Relaxed structures: Pd3Ag2Sn

Films of Pd3Ag2Sn with (010) faces were cut to different thicknesses. Each has the bulk's composition, and bare surfaces. Indices refer to the conventional cell of the ordered crystal (C2/m). On the tetragonal axes of the simpler crystal in which Ag and Sn aren't told apart, (010) is of the type {110}. The in-plane lattice was held at the bulk's, and all atoms relaxed.

Pd3Ag2Sn (Cmmm), relaxed in r2SCAN:
{"group": "Cmmm", "cell": {"a": 4.29, "b": 12.468, "c": 3.707}, "sites": [["Ag", "4j", 0, 0.1737, 0.5], ["Pd", "2a", 0, 0, 0], ["Pd", "4i", 0, 0.3413, 0], ["Sn", "2c", 0, 0.5, 0.5]]}

Pd3Ag2Sn (Cmmm), relaxed in PBEsol:
{"group": "Cmmm", "cell": {"a": 4.213, "b": 12.281, "c": 3.724}, "sites": [["Ag", "4j", 0, 0.1726, 0.5], ["Pd", "2a", 0, 0, 0], ["Pd", "4i", 0, 0.3391, 0], ["Sn", "2c", 0, 0.5, 0.5]]}

Pd3Ag2Sn (Cmmm), relaxed in r2SCAN+SOC:
{"group": "Cmmm", "cell": {"a": 4.288, "b": 12.467, "c": 3.707}, "sites": [["Ag", "4j", 0, 0.1737, 0.5], ["Pd", "2a", 0, 0, 0], ["Pd", "4i", 0, 0.3412, 0], ["Sn", "2c", 0, 0.5, 0.5]]}

The (010) surface of Pd3Ag2Sn (Cmmm), 6.1 Å film, relaxed in r2SCAN:
6
Lattice="3.7067 0.0035 0 -0.0041 4.2907 0 0 0 17.2401" pbc="T T F"
Ag 1.851 2.147 6.412
Pd 0 0 6.736
Sn 1.853 0.002 8.62
Pd -0.002 2.145 8.62
Pd 0 0 10.504
Ag 1.851 2.147 10.828

The (010) surface of Pd3Ag2Sn (Cmmm), 6.1 Å film, relaxed in PBEsol:
6
Lattice="3.7253 0.0036 0 -0.004 4.2124 0 0 0 17.2401" pbc="T T F"
Ag 1.861 2.108 6.454
Pd 0 0 6.746
Sn 1.863 0.002 8.62
Pd -0.002 2.106 8.62
Pd 0 0 10.494
Ag 1.861 2.108 10.786

The (010) surface of Pd3Ag2Sn (Cmmm), 6.1 Å film, relaxed in r2SCAN+SOC:
6
Lattice="3.7064 0.0035 0 -0.0041 4.2883 0 0 0 17.2401" pbc="T T F"
Ag 1.851 2.146 6.413
Pd 0 0 6.735
Sn 1.853 0.002 8.62
Pd -0.002 2.144 8.62
Pd 0 0 10.505
Ag 1.851 2.146 10.827

The (010) surface of Pd3Ag2Sn (Cmmm), 12.3 Å film, relaxed in r2SCAN:
12
Lattice="3.7067 0.0035 0 -0.0041 4.2907 0 0 0 23.3861" pbc="T T F"
Ag 1.851 2.147 6.361
Pd 0 0 6.699
Sn 1.853 0.002 8.594
Pd -0.002 2.145 8.56
Pd 0 0 10.561
Ag 1.851 2.147 10.736
Ag 1.853 0.002 12.651
Pd -0.002 2.145 12.825
Pd 0 0 14.826
Sn 1.851 2.147 14.792
Pd -0.002 2.145 16.687
Ag 1.853 0.002 17.025

The (010) surface of Pd3Ag2Sn (Cmmm), 12.3 Å film, relaxed in PBEsol:
12
Lattice="3.7253 0.0036 0 -0.004 4.2124 0 0 0 23.3861" pbc="T T F"
Ag 1.861 2.108 6.455
Pd 0 0 6.755
Sn 1.863 0.002 8.639
Pd -0.002 2.106 8.611
Pd 0 0 10.603
Ag 1.861 2.108 10.737
Ag 1.863 0.002 12.649
Pd -0.002 2.106 12.783
Sn 1.861 2.108 14.747
Pd 0 0 14.775
Pd -0.002 2.106 16.631
Ag 1.863 0.002 16.931

The (010) surface of Pd3Ag2Sn (Cmmm), 12.3 Å film, relaxed in r2SCAN+SOC:
12
Lattice="3.7064 0.0035 0 -0.0041 4.2883 0 0 0 23.3861" pbc="T T F"
Ag 1.851 2.146 6.363
Pd 0 0 6.7
Sn 1.853 0.002 8.595
Pd -0.002 2.144 8.56
Pd 0 0 10.562
Ag 1.851 2.146 10.736
Ag 1.853 0.002 12.65
Pd -0.002 2.144 12.825
Pd 0 0 14.826
Sn 1.851 2.146 14.791
Pd -0.002 2.144 16.687
Ag 1.853 0.002 17.023

The (010) surface of Pd3Ag2Sn (Cmmm), 18.4 Å film, relaxed in r2SCAN:
18
Lattice="3.7067 0.0035 0 -0.0041 4.2907 0 0 0 29.5322" pbc="T T F"
Ag 1.851 2.147 6.296
Pd 0 0 6.646
Sn 1.853 0.002 8.545
Pd -0.002 2.145 8.498
Pd 0 0 10.507
Ag 1.851 2.147 10.685
Ag 1.853 0.002 12.599
Pd -0.002 2.145 12.782
Pd 0 0 14.766
Sn 1.851 2.147 14.766
Pd -0.002 2.145 16.75
Ag 1.853 0.002 16.934
Ag 1.851 2.147 18.847
Pd 0 0 19.025
Sn 1.853 0.002 20.987
Pd -0.002 2.145 21.034
Pd 0 0 22.886
Ag 1.851 2.147 23.236

The (010) surface of Pd3Ag2Sn (Cmmm), 18.4 Å film, relaxed in PBEsol:
18
Lattice="3.7253 0.0036 0 -0.004 4.2124 0 0 0 29.5322" pbc="T T F"
Ag 1.861 2.108 6.443
Pd 0 0 6.753
Sn 1.863 0.002 8.641
Pd -0.002 2.106 8.6
Pd 0 0 10.6
Ag 1.861 2.108 10.735
Ag 1.863 0.002 12.647
Pd -0.002 2.106 12.785
Pd 0 0 14.766
Sn 1.861 2.108 14.766
Pd -0.002 2.106 16.747
Ag 1.863 0.002 16.885
Ag 1.861 2.108 18.797
Pd 0 0 18.932
Sn 1.863 0.002 20.891
Pd -0.002 2.106 20.932
Pd 0 0 22.779
Ag 1.861 2.108 23.089

The (010) surface of Pd3Ag2Sn (Cmmm), 18.4 Å film, relaxed in r2SCAN+SOC:
18
Lattice="3.7064 0.0035 0 -0.0041 4.2883 0 0 0 29.5322" pbc="T T F"
Ag 1.851 2.146 6.298
Pd 0 0 6.647
Sn 1.853 0.002 8.546
Pd -0.002 2.144 8.499
Pd 0 0 10.508
Ag 1.851 2.146 10.686
Ag 1.853 0.002 12.599
Pd -0.002 2.144 12.781
Pd 0 0 14.766
Sn 1.851 2.146 14.766
Pd -0.002 2.144 16.751
Ag 1.853 0.002 16.933
Ag 1.851 2.146 18.846
Pd 0 0 19.024
Sn 1.853 0.002 20.986
Pd -0.002 2.144 21.033
Pd 0 0 22.886
Ag 1.851 2.146 23.235
